Relaxed structures: Ti2NbCN2

One point defect at a time was put into Ti2NbCN2: N-on-C antisite (next to 2 Nb and 4 Ti); Ti vacancy (site 1 of 4); Nb vacancy (next to 2 C and 4 N). The perfect cell has 24 atoms. Its lattice was held, and the atoms relaxed.

A neutral N-on-C antisite (next to 2 Nb and 4 Ti) in Ti2NbCN2 (Amm2), 24-atom cell, relaxed in r2SCAN (VASP):
24
Lattice="-4.3328 4.3296 0 4.3328 4.3296 0 0 -2.1648 -6.4907" pbc="T T T"
Ti 0 2.155 -6.489
N -2.172 2.164 -6.435
N 2.172 2.164 -6.435
N -2.168 4.33 -4.38
N 2.168 4.33 -4.38
Nb 0 0.064 -4.293
Ti -2.124 2.165 -4.326
C 0 2.165 -4.328
Ti 2.124 2.165 -4.326
Nb 0 4.264 -4.313
N 0 6.495 -4.329
N -2.171 2.165 -2.176
Ti 0 2.168 -2.163
N 2.171 2.165 -2.176
Ti 0 6.49 -2.158
C 0 -0.006 -2.116
Nb -2.166 4.33 -2.131
C 0 4.336 -2.127
Nb 2.166 4.33 -2.131
Ti -2.181 2.164 -0.05
Ti 2.181 2.164 -0.05
Ti 0 0.011 -0.019
N 0 2.154 -0.026
N 0 6.505 -0.038

A neutral N-on-C antisite (next to 2 Nb and 4 Ti) in Ti2NbCN2 (Amm2), 24-atom cell, relaxed in PBEsol (Quantum ESPRESSO) (doubtful: it relaxed to a cell whose proportions differ from the given one's by over 8%):
24
Lattice="-4.2993 4.2964 0 4.2993 4.2964 0 0 -2.1482 -6.4357" pbc="T T T"
N -2.154 2.148 -6.383
Ti 0 2.143 -6.43
N 2.154 2.148 -6.383
Nb 0 0.041 -4.273
Ti -2.117 2.149 -4.287
C 0 2.148 -4.288
Ti 2.117 2.149 -4.287
N -2.151 4.297 -4.342
Nb 0 4.255 -4.288
N 2.151 4.297 -4.342
N 0 6.445 -4.29
N -2.153 2.148 -2.155
N 2.153 2.148 -2.155
C 0 -0.004 -2.1
Ti 0 2.151 -2.139
Nb -2.149 4.297 -2.117
C 0 4.301 -2.11
Nb 2.149 4.297 -2.117
Ti 0 6.442 -2.136
Ti 0 0.006 -0.009
Ti -2.158 2.148 -0.045
N 0 2.142 -0.03
Ti 2.158 2.148 -0.045
N 0 6.451 -0.042

A neutral Ti vacancy (site 1 of 4) in Ti2NbCN2 (Amm2), 24-atom cell, relaxed in r2SCAN (VASP):
23
Lattice="-4.3328 4.3296 0 4.3328 4.3296 0 0 -2.1648 -6.4907" pbc="T T T"
N -2.108 2.164 -6.455
N 2.108 2.164 -6.455
Ti -2.185 2.164 -4.457
Ti 2.185 2.164 -4.457
Nb 0 -0.05 -4.393
N -2.169 4.327 -4.362
N 2.169 4.327 -4.362
C 0 2.162 -4.315
Nb 0 4.375 -4.33
C 0 6.492 -4.255
C 0 0.004 -2.172
N -2.166 2.167 -2.161
N 2.166 2.167 -2.161
Ti 0 2.127 -2.135
Nb -2.201 4.331 -2.058
C 0 4.333 -2.139
Nb 2.201 4.331 -2.058
Ti 0 6.536 -2.09
Ti -2.156 2.164 -0.01
Ti 2.156 2.164 -0.01
N 0 2.257 -0.045
Ti 0 4.338 -0.021
N 0 6.397 -0.013

A neutral Ti vacancy (site 1 of 4) in Ti2NbCN2 (Amm2), 24-atom cell, relaxed in PBEsol (Quantum ESPRESSO) (doubtful: it relaxed to a cell whose proportions differ from the given one's by over 8%):
23
Lattice="-4.2993 4.2964 0 4.2993 4.2964 0 0 -2.1482 -6.4357" pbc="T T T"
N -2.101 2.148 -6.4
N 2.101 2.148 -6.4
Nb 0 -0.042 -4.355
Ti -2.167 2.147 -4.407
Ti 2.167 2.147 -4.407
C 0 2.146 -4.279
N -2.153 4.294 -4.324
Nb 0 4.334 -4.306
N 2.153 4.294 -4.324
C 0 6.442 -4.23
C 0 0.003 -2.139
N -2.15 2.15 -2.146
Ti 0 2.118 -2.113
N 2.15 2.15 -2.146
Nb -2.179 4.298 -2.051
C 0 4.3 -2.118
Nb 2.179 4.298 -2.051
Ti 0 6.478 -2.074
Ti -2.142 2.148 -0.009
Ti 2.142 2.148 -0.009
N 0 2.228 -0.044
Ti 0 4.302 -0.016
N 0 6.361 -0.016

A neutral Nb vacancy (next to 2 C and 4 N) in Ti2NbCN2 (Amm2), 24-atom cell, relaxed in r2SCAN (VASP):
23
Lattice="-4.3328 4.3296 0 4.3328 4.3296 0 0 -2.1648 -6.4907" pbc="T T T"
N -2.166 2.168 -6.479
N 2.166 2.158 -6.388
N 2.166 4.333 -4.476
N -2.166 4.338 -4.354
Nb -0.028 0.003 -4.257
Ti -2.166 2.119 -4.333
C -0.002 2.166 -4.317
Nb 0.028 4.332 -4.257
C 0.002 6.496 -4.317
Ti 2.166 2.22 -4.236
C 0.01 0 -2.154
N -2.166 2.217 -2.172
Ti -0.018 2.163 -2.159
C -0.01 4.33 -2.154
Ti 0.018 6.493 -2.159
N 2.166 2.122 -2.127
Nb -2.166 4.331 -2.09
Ti 2.166 2.279 -0.094
Ti 2.166 6.359 -0.118
N -0.002 2.161 -0.034
Ti 0.046 4.327 -0.03
Ti 4.287 4.327 -0.03
N 0.002 6.49 -0.034

A neutral Nb vacancy (next to 2 C and 4 N) in Ti2NbCN2 (Amm2), 24-atom cell, relaxed in PBEsol (Quantum ESPRESSO) (doubtful: it relaxed to a cell whose proportions differ from the given one's by over 8%):
23
Lattice="-4.2993 4.2964 0 4.2993 4.2964 0 0 -2.1482 -6.4357" pbc="T T T"
N -2.15 2.146 -6.421
N 2.15 2.143 -6.345
N 2.15 4.3 -4.419
Ti -2.15 2.117 -4.289
C -0.002 2.15 -4.281
N -2.15 4.307 -4.317
C 0.002 6.447 -4.281
Nb -0.035 0.003 -4.239
Ti 2.15 2.191 -4.2
Nb 0.035 4.299 -4.239
N -2.15 2.182 -2.159
C -0.001 0 -2.133
Ti -0.015 2.147 -2.135
N 2.15 2.123 -2.112
Nb -2.15 4.299 -2.086
C 0.001 4.297 -2.133
Ti 0.015 6.444 -2.135
Ti 2.15 2.24 -0.082
Ti 2.15 6.33 -0.118
N -0.003 2.144 -0.032
Ti 0.047 4.294 -0.024
Ti 4.252 4.294 -0.024
N 0.003 6.44 -0.032
